Relaxed structures: LuPdAs

In LuPdAs, one Pd atom in 9 was replaced by Ni or Au. All runs used one cell of 27 atoms, in which the atoms and the lattice relaxed.

LuPdAs (P31m), relaxed in r2SCAN:
{"group": "P31m", "cell": {"a": 6.982, "c": 3.914}, "sites": [["As", "1a", 0, 0, 0.0008], ["As", "2b", "1/3", "2/3", 0.4982], ["Lu", "3c", 0, 0.4033, 0.999], ["Pd", "3c", 0, 0.7338, 0.5019]]}

LuPdAs (P31m), relaxed in r2SCAN+rVV10:
{"group": "P31m", "cell": {"a": 6.949, "c": 3.899}, "sites": [["As", "1a", 0, 0, 0.9994], ["As", "2b", "1/3", "2/3", 0.5017], ["Lu", "3c", 0, 0.5962, 0.0009], ["Pd", "3c", 0, 0.2653, 0.4981]]}

LuPdAs (P31m), relaxed in HSE06:
{"group": "P31m", "cell": {"a": 6.988, "c": 3.934}, "sites": [["As", "1a", 0, 0, 0.9996], ["As", "2b", "1/3", "2/3", 0.5007], ["Lu", "3c", 0, 0.403, 0.0004], ["Pd", "3c", 0, 0.734, 0.4992]]}

LuPdAs (P31m), relaxed in PBE0-1/3+SOC:
{"group": "P31m", "cell": {"a": 6.978, "c": 3.924}, "sites": [["As", "1a", 0, 0, 0.9997], ["As", "2b", "1/3", "2/3", 0.5009], ["Lu", "3c", 0, 0.4028, 0.0005], ["Pd", "3c", 0, 0.7336, 0.4991]]}

Ni substituting for Pd in LuPdAs (P31m), 1 in 9, relaxed in r2SCAN:
27
Lattice="3.4558 -6.0489 -3.9083 -6.9117 0 -3.9084 3.4558 6.0489 -3.9083" pbc="T T T"
Lu -1.374 -2.445 -7.81
As 0.032 0 -7.806
Lu 2.82 0 -7.813
Lu -1.374 2.445 -7.81
Pd -2.525 -4.46 -5.885
As 0.066 -4.127 -5.882
As -3.445 -2.025 -5.879
As 3.453 -1.997 -5.856
Pd -1.825 0 -5.85
As -3.445 2.025 -5.879
As 3.453 1.997 -5.856
As 0.066 4.127 -5.882
Pd -2.525 4.46 -5.885
Pd 0.871 -1.631 -5.827
Pd 5.1 0 -5.824
Pd 0.871 1.631 -5.827
Lu 2.058 -3.613 -3.916
Lu -1.385 -2.475 -3.923
Lu -4.123 0 -3.938
Lu 2.753 0 -3.9
Lu -1.385 2.475 -3.923
Lu 2.058 3.613 -3.916
As -0.097 0 -3.813
Ni -1.845 0 -1.965
Pd 0.912 -1.631 -1.94
Pd 0.912 1.631 -1.94
As -0.078 0 -0.091

Ni substituting for Pd in LuPdAs (P31m), 1 in 9, relaxed in PBEsol:
27
Lattice="3.4161 -5.977 -3.8879 -6.8323 0 -3.8879 3.4161 5.977 -3.8879" pbc="T T T"
Lu -1.368 -2.432 -7.765
As 0.033 0 -7.768
Lu 2.806 0 -7.769
Lu -1.368 2.432 -7.765
Pd -2.511 -4.428 -5.862
Pd -2.511 4.428 -5.862
As 0.061 -4.069 -5.844
As -3.409 -2 -5.841
As 3.416 -1.975 -5.819
Pd 0.858 -1.583 -5.804
Pd -1.78 0 -5.833
Pd 5.064 0 -5.802
Pd 0.858 1.583 -5.804
As -3.409 2 -5.841
As 3.416 1.975 -5.819
As 0.061 4.069 -5.844
Lu 2.026 -3.554 -3.892
Lu -1.379 -2.462 -3.898
Lu -4.053 0 -3.911
Lu 2.74 0 -3.877
Lu -1.379 2.462 -3.898
Lu 2.026 3.554 -3.892
As -0.095 0 -3.804
Ni -1.798 0 -1.963
Pd 0.882 -1.586 -1.936
Pd 0.882 1.586 -1.936
As -0.073 0 -0.082

Ni substituting for Pd in LuPdAs (P31m), 1 in 9, relaxed in r2SCAN+rVV10:
27
Lattice="3.4392 -6.02 -3.8952 -6.8778 0 -3.8948 3.4392 6.02 -3.8952" pbc="T T T"
Lu -1.369 -2.437 -7.782
As 0.033 0 -7.781
Lu 2.811 0 -7.784
Lu -1.369 2.437 -7.782
Pd -2.516 -4.445 -5.87
As 0.066 -4.105 -5.859
As -3.429 -2.015 -5.855
As -3.429 2.015 -5.855
As 0.066 4.105 -5.859
Pd -2.516 4.445 -5.87
As 3.437 -1.988 -5.833
Pd 0.865 -1.615 -5.809
Pd -1.81 0 -5.838
Pd 5.082 0 -5.809
Pd 0.865 1.615 -5.809
As 3.437 1.988 -5.833
Lu 2.047 -3.592 -3.9
Lu -1.38 -2.468 -3.908
Lu -4.098 0 -3.922
Lu 2.743 0 -3.886
Lu -1.38 2.468 -3.908
Lu 2.047 3.592 -3.9
As -0.099 0 -3.804
Ni -1.828 0 -1.962
Pd 0.903 -1.615 -1.938
Pd 0.903 1.615 -1.938
As -0.078 0 -0.089

Ni substituting for Pd in LuPdAs (P31m), 1 in 9, relaxed in HSE06:
27
Lattice="3.4633 -6.049 -3.9288 -6.9275 0 -3.9295 3.4633 6.049 -3.9288" pbc="T T T"
As 0.023 0 -7.851
Lu 2.821 0 -7.851
Lu -1.381 -2.442 -7.846
Lu -1.381 2.442 -7.846
Pd -2.532 -4.462 -5.921
As 0.056 -4.112 -5.899
As -3.456 -2.026 -5.897
As 3.462 -2.001 -5.878
Pd 0.883 -1.622 -5.875
Pd -1.832 0 -5.891
Pd 5.108 0 -5.879
Pd 0.883 1.622 -5.875
As -3.456 2.026 -5.897
As 3.462 2.001 -5.878
As 0.056 4.112 -5.899
Pd -2.532 4.462 -5.921
Lu 2.065 -3.618 -3.932
Lu -1.39 -2.467 -3.933
Lu -4.127 0 -3.945
Lu 2.761 0 -3.916
Lu -1.39 2.467 -3.933
Lu 2.065 3.618 -3.932
As -0.086 0 -3.843
Pd 0.914 -1.625 -1.965
Ni -1.856 0 -1.996
Pd 0.914 1.625 -1.965
As -0.06 0 -0.088

Ni substituting for Pd in LuPdAs (P31m), 1 in 9, relaxed in PBE0-1/3+SOC:
27
Lattice="3.4592 -6.039 -3.9186 -6.9195 0 -3.9195 3.4592 6.039 -3.9186" pbc="T T T"
Lu -1.38 -2.437 -7.827
As 0.023 0 -7.831
Lu 2.817 0 -7.833
Lu -1.38 2.437 -7.827
Pd -2.528 -4.451 -5.905
As 0.054 -4.101 -5.883
As -3.453 -2.023 -5.881
As 3.458 -1.999 -5.862
Pd 0.885 -1.621 -5.86
Pd -1.835 0 -5.878
Pd 5.098 0 -5.866
Pd 0.885 1.621 -5.86
As -3.453 2.023 -5.881
As 3.458 1.999 -5.862
As 0.054 4.101 -5.883
Pd -2.528 4.451 -5.905
Lu 2.063 -3.614 -3.922
Lu -1.389 -2.461 -3.922
Lu -4.122 0 -3.933
Lu 2.757 0 -3.906
Lu -1.389 2.461 -3.922
Lu 2.063 3.614 -3.922
As -0.084 0 -3.836
Pd 0.915 -1.624 -1.961
Ni -1.857 0 -1.992
Pd 0.915 1.624 -1.961
As -0.057 0 -0.085

Au substituting for Pd in LuPdAs (P31m), 1 in 9, relaxed in r2SCAN:
27
Lattice="3.4904 -6.0342 -3.9505 -6.9801 0 -3.9499 3.4904 6.0342 -3.9505" pbc="T T T"
As 0.028 0 -11.782
Lu -1.42 -2.433 -7.913
As -0.008 0 -7.897
Lu 2.8 0 -7.883
Lu -1.42 2.433 -7.913
Pd 0.942 -1.625 -5.953
Pd 0.942 1.625 -5.953
Pd -2.571 -4.411 -5.898
As -0.038 -3.998 -5.926
As -3.493 -2.004 -5.925
As 3.487 -2.023 -5.926
Pd -1.862 0 -5.927
Pd 5.109 0 -5.938
As -3.493 2.004 -5.925
As 3.487 2.023 -5.926
As -0.038 3.998 -5.926
Pd -2.571 4.411 -5.898
Lu -1.41 -2.43 -3.956
Lu -4.163 0 -3.961
As 0.031 0 -4.013
Lu 2.832 0 -3.955
Lu -1.41 2.43 -3.956
Lu 2.082 -3.586 -3.933
Lu 2.082 3.586 -3.933
Pd 0.932 -1.595 -1.977
Au -1.777 0 -1.966
Pd 0.932 1.595 -1.977

Au substituting for Pd in LuPdAs (P31m), 1 in 9, relaxed in PBEsol:
27
Lattice="3.4425 -5.9469 -3.9438 -6.8856 0 -3.9444 3.4425 5.9469 -3.9438" pbc="T T T"
As 0.032 0 -11.765
Lu -1.416 -2.424 -7.904
As -0.009 0 -7.886
Lu 2.793 0 -7.88
Lu -1.416 2.424 -7.904
Pd -2.557 -4.377 -5.883
As -0.043 -3.935 -5.921
As -3.445 -1.972 -5.921
As 3.44 -1.991 -5.925
Pd 0.91 -1.565 -5.935
Pd -1.794 0 -5.908
Pd 5.081 0 -5.919
Pd 0.91 1.565 -5.935
As -3.445 1.972 -5.921
As 3.44 1.991 -5.925
As -0.043 3.935 -5.921
Pd -2.557 4.377 -5.883
Lu -4.08 0 -3.954
As 0.043 0 -4.002
Lu 2.825 0 -3.953
Lu 2.039 -3.51 -3.935
Lu -1.407 -2.415 -3.949
Lu -1.407 2.415 -3.949
Lu 2.039 3.51 -3.935
Pd 0.899 -1.54 -1.967
Au -1.737 0 -1.955
Pd 0.899 1.54 -1.967

Au substituting for Pd in LuPdAs (P31m), 1 in 9, relaxed in r2SCAN+rVV10:
27
Lattice="3.4708 -6.0041 -3.9377 -6.9421 0 -3.9382 3.4708 6.0041 -3.9377" pbc="T T T"
As 0.026 0 -11.748
Lu -1.415 -2.427 -7.889
As -0.005 0 -7.873
Lu 2.796 0 -7.861
Lu -1.415 2.427 -7.889
Pd -2.564 -4.393 -5.879
As -0.039 -3.98 -5.909
As -3.474 -1.991 -5.908
As 3.467 -2.01 -5.91
Pd 0.93 -1.611 -5.93
Pd -1.839 0 -5.906
Pd 5.092 0 -5.912
Pd 0.93 1.611 -5.93
As -3.474 1.991 -5.908
As 3.467 2.01 -5.91
As -0.039 3.98 -5.909
Pd -2.564 4.393 -5.879
Lu -4.138 0 -3.951
As 0.035 0 -3.997
Lu 2.067 -3.562 -3.923
Lu -1.407 -2.424 -3.944
Lu 2.824 0 -3.944
Lu -1.407 2.424 -3.944
Lu 2.067 3.562 -3.923
Pd 0.918 -1.582 -1.969
Au -1.766 0 -1.958
Pd 0.918 1.582 -1.969
